Computed properties of K3SbS3 (R3c)

K3SbS3 was derived from Ag3SbS3 (R3c) by replacing Ag by K.

We optimised the atoms and lattice with plane-wave PBEsol in VASP, keeping the symmetry. We then ran the hybrid HSE06@PBE (GPAW) on the result. For comparison we relaxed it with the machine-learned potential PET-OMAD-S.

Computing times, on virtual CPUs of a shared server
Method | k-points | One run
PBEsol (VASP) | 4×4×4 | not given
r2SCAN+D4 (VASP) | 4×4×4 | not given
HSE06@PBE (GPAW) | 2×2×2 | 3 min on 4 CPUs
PET-OMAD-S | n/a | under 1 s on 1 CPU
One run is the wall time to compute the 14-atom cell from scratch, at fixed geometry with those k-points, plus any analysis of its bands, orbitals and charges, which differs between methods.

The formation energy's elemental references include the S8 molecule.

The crystal is trigonal (R3c). Its primitive cell in POSCAR format:
K3SbS3
1.0
6.2503 3.6086 3.0117
-6.2503 3.6086 3.0117
0 -7.2172 3.0117
S K Sb
6 6 2
Direct
0.2855 0.1692 0.9359
0.9359 0.2855 0.1692
0.7855 0.4359 0.6692
0.6692 0.7855 0.4359
0.1692 0.9359 0.2855
0.4359 0.6692 0.7855
0.0744 0.2323 0.5607
0.2323 0.5607 0.0744
0.7323 0.5744 0.0607
0.0607 0.7323 0.5744
0.5607 0.0744 0.2323
0.5744 0.0607 0.7323
0.5162 0.5162 0.5162
0.0162 0.0162 0.0162

At 0 K, PET-OMAD-S finds no imaginary vibration at the zone centre.

Property | Method and value
Band gap (eV) | PBEsol gives 2.55, HSE06@PBE gives 3.39
Formation energy (eV/atom) | PBEsol gives −0.971, PET-OMAD-S gives −0.977
Volume per atom (Å³) | PBEsol gives 29.11, PET-OMAD-S gives 28.86
Bulk modulus (GPa) | PET-OMAD-S gives 16
Harmonic-mean electron mass (m_e) | PBEsol gives 1.090
Harmonic-mean hole mass (m_e) | PBEsol gives 3.25

In PBEsol the gap is indirect; the valence edge is mainly S p.